Relaxed structures: InAl3As3Sb

Films of InAl3As3Sb with (11-20) faces were cut to different thicknesses. Each has the bulk's composition, and bare surfaces. Indices refer to the conventional cell of the ordered crystal (P3m1). The in-plane lattice was held at the bulk's, and all atoms relaxed.

The (11-20) surface of InAl3As3Sb (P3m1), 4.2 Å film, relaxed in HSE06:
16
Lattice="13.7308 0 0 0 7.2199 0 0 0 15.08" pbc="T T F"
Sb 5.885 3.591 6.106
As 9.219 5.997 6.167
As 12.852 3.75 6.398
As 2.435 5.907 6.442
Al 3.504 3.88 7.195
In 10.405 3.958 7.247
Al 7.034 5.698 7.166
Al 0.184 5.725 7.28
In 10.405 0.348 7.833
Al 0.184 2.115 7.8
Al 3.504 0.27 7.885
Al 7.034 2.088 7.914
As 2.435 2.297 8.638
As 12.852 0.14 8.682
As 9.219 2.387 8.913
Sb 5.885 7.2 8.974

The (11-20) surface of InAl3As3Sb (P3m1), 4.2 Å film, relaxed in PBEsol:
16
Lattice="13.689 0 0 0 7.2057 0 0 0 15.08" pbc="T T F"
Sb 5.863 3.59 6.086
As 9.188 5.967 6.162
As 12.812 3.758 6.378
As 2.428 5.894 6.417
Al 3.495 3.873 7.209
Al 7.012 5.681 7.189
In 10.378 3.94 7.264
Al 0.185 5.726 7.291
In 10.378 0.337 7.816
Al 0.185 2.123 7.789
Al 3.495 0.271 7.871
Al 7.012 2.079 7.891
As 12.812 0.155 8.702
As 2.428 2.291 8.663
As 9.188 2.364 8.918
Sb 5.863 7.193 8.994

The (11-20) surface of InAl3As3Sb (P3m1), 4.2 Å film, relaxed in r2SCAN:
16
Lattice="13.7465 0 0 0 7.2159 0 0 0 15.08" pbc="T T F"
Sb 5.893 3.586 6.107
As 9.228 5.997 6.167
As 12.866 3.749 6.408
As 2.436 5.9 6.459
Al 3.51 3.874 7.191
In 10.417 3.959 7.248
Al 7.044 5.698 7.159
Al 0.183 5.723 7.279
In 10.417 0.351 7.832
Al 0.183 2.115 7.801
Al 3.51 0.266 7.889
Al 7.044 2.09 7.921
As 2.436 2.292 8.621
As 12.866 0.142 8.672
As 9.228 2.389 8.913
Sb 5.893 7.194 8.973

The (11-20) surface of InAl3As3Sb (P3m1), 6.2 Å film, relaxed in HSE06:
24
Lattice="13.7308 0 0 0 7.2199 0 0 0 17.1601" pbc="T T F"
Sb 5.923 3.4 6.143
As 9.35 6.202 6.187
As 13.011 3.492 6.385
As 2.485 6.12 6.41
In 10.498 3.974 6.814
Al 7.085 5.638 6.822
Al 3.486 3.985 6.964
Al 0.206 5.639 7.013
Sb 5.888 0.014 8.58
As 12.871 0.03 8.58
As 2.461 2.384 8.58
As 9.269 2.431 8.58
Al 13.658 2.496 8.58
Al 6.76 2.564 8.58
Al 3.161 7.132 8.58
In 10.128 7.125 8.58
Al 0.206 5.639 10.148
Al 3.486 3.985 10.197
In 10.498 3.974 10.346
Al 7.085 5.638 10.338
As 13.011 3.492 10.775
As 2.485 6.12 10.75
Sb 5.923 3.4 11.017
As 9.35 6.202 10.973

The (11-20) surface of InAl3As3Sb (P3m1), 6.2 Å film, relaxed in PBEsol:
24
Lattice="13.689 0 0 0 7.2057 0 0 0 17.1601" pbc="T T F"
Sb 5.907 3.386 6.134
As 9.326 6.191 6.187
As 12.975 3.479 6.372
As 2.481 6.116 6.393
In 10.472 3.972 6.84
Al 7.068 5.616 6.853
Al 3.483 3.987 6.985
Al 0.209 5.621 7.031
Sb 5.856 0.031 8.58
As 12.828 0.044 8.58
As 2.446 2.372 8.58
As 9.234 2.41 8.58
Al 13.607 2.513 8.58
Al 6.731 2.587 8.58
Al 3.131 7.101 8.58
In 10.099 7.087 8.58
Al 0.209 5.621 10.129
Al 3.483 3.987 10.175
In 10.472 3.972 10.32
Al 7.068 5.616 10.307
As 12.975 3.479 10.788
As 2.481 6.116 10.767
Sb 5.907 3.386 11.026
As 9.326 6.191 10.973

The (11-20) surface of InAl3As3Sb (P3m1), 6.2 Å film, relaxed in r2SCAN:
24
Lattice="13.7465 0 0 0 7.2159 0 0 0 17.1601" pbc="T T F"
Sb 5.93 3.4 6.14
As 9.359 6.198 6.187
As 13.027 3.495 6.389
As 2.485 6.11 6.416
In 10.512 3.97 6.813
Al 7.092 5.643 6.811
Al 3.487 3.976 6.959
Al 0.204 5.641 7.01
Sb 5.896 0.016 8.58
As 12.886 0.032 8.58
As 2.462 2.381 8.58
As 9.279 2.426 8.58
Al 13.676 2.494 8.58
Al 6.776 2.562 8.58
Al 3.168 7.13 8.58
In 10.143 7.118 8.58
Al 3.487 3.976 10.201
Al 0.204 5.641 10.15
In 10.512 3.97 10.347
Al 7.092 5.643 10.349
As 2.485 6.11 10.744
As 13.027 3.495 10.772
Sb 5.93 3.4 11.02
As 9.359 6.198 10.973

The (11-20) surface of InAl3As3Sb (P3m1), 8.3 Å film, relaxed in HSE06:
32
Lattice="13.7308 0 0 0 7.2199 0 0 0 19.2401" pbc="T T F"
Sb 5.909 3.439 6.052
As 9.347 6.146 6.131
As 13.039 3.543 6.417
As 2.51 6.08 6.479
In 10.545 4 6.92
Al 7.107 5.602 6.882
Al 3.543 3.982 7.093
Al 0.263 5.624 7.183
Al 6.828 2.494 8.379
In 10.196 7.176 8.413
Al 13.68 2.454 8.527
Al 3.224 7.183 8.546
Sb 5.923 0.004 8.6
As 12.89 0.038 8.633
As 2.463 2.378 8.614
As 9.302 2.428 8.577
Sb 5.923 3.614 10.64
As 12.89 3.648 10.607
As 2.463 5.988 10.627
Al 3.224 3.573 10.694
As 9.302 6.038 10.663
Al 13.68 6.064 10.713
In 10.196 3.566 10.827
Al 6.828 6.104 10.861
Al 3.543 0.372 12.147
Al 0.263 2.014 12.057
In 10.545 0.39 12.32
Al 7.107 1.992 12.358
As 2.51 2.47 12.761
As 13.039 7.153 12.823
As 9.347 2.536 13.11
Sb 5.909 7.049 13.188

The (11-20) surface of InAl3As3Sb (P3m1), 10.4 Å film, relaxed in HSE06:
40
Lattice="13.7308 0 0 0 7.2199 0 0 0 21.3201" pbc="T T F"
Sb 5.913 3.423 6.063
As 9.379 6.161 6.12
As 13.07 3.528 6.463
As 2.525 6.089 6.51
Al 7.126 5.602 6.816
In 10.567 4.004 6.871
Al 3.559 3.99 7.108
Al 0.282 5.62 7.195
Al 6.827 2.494 8.399
In 10.223 7.169 8.427
Sb 5.926 0.01 8.498
As 9.304 2.409 8.492
As 12.904 0.049 8.626
As 2.482 2.372 8.631
Al 13.71 2.453 8.586
Al 3.235 7.18 8.588
Al 3.23 3.616 10.66
Sb 5.921 3.594 10.66
In 10.256 3.572 10.66
As 12.933 3.615 10.66
As 2.454 6.021 10.66
Al 6.897 6.047 10.66
As 9.358 6.043 10.66
Al 13.672 6.038 10.66
As 12.904 0.049 12.694
As 2.482 2.372 12.689
Al 13.71 2.453 12.734
Al 3.235 7.18 12.732
Sb 5.926 0.01 12.822
As 9.304 2.409 12.828
Al 6.827 2.494 12.921
In 10.223 7.169 12.893
Al 0.282 5.62 14.125
Al 3.559 3.99 14.212
In 10.567 4.004 14.449
Al 7.126 5.602 14.504
As 2.525 6.089 14.81
As 13.07 3.528 14.858
As 9.379 6.161 15.2
Sb 5.913 3.423 15.257
